Relaxed structures: TiAu2

In TiAu2, every Ti atom was replaced by Be, Zr or Hf. Each began in the structure of TiAu2, and the atoms and the lattice relaxed within its symmetry.

BeAu2 (I4/mmm), relaxed in PBEsol (VASP):
{"group": "I4/mmm", "cell": {"a": 2.91, "c": 9.9}, "sites": [["Au", "4e", 0, 0, 0.3575], ["Be", "2a", 0, 0, 0]]}

ZrAu2 (I4/mmm), relaxed in PBEsol (VASP):
{"group": "I4/mmm", "cell": {"a": 3.541, "c": 8.733}, "sites": [["Au", "4e", 0, 0, 0.3313], ["Zr", "2a", 0, 0, 0]]}

ZrAu2 (I4/mmm), held on the lattice of TiAu2, relaxed in PBEsol (VASP):
{"group": "I4/mmm", "cell": {"a": 3.413, "c": 8.457}, "sites": [["Au", "4e", 0, 0, 0.331], ["Zr", "2a", 0, 0, 0]]}
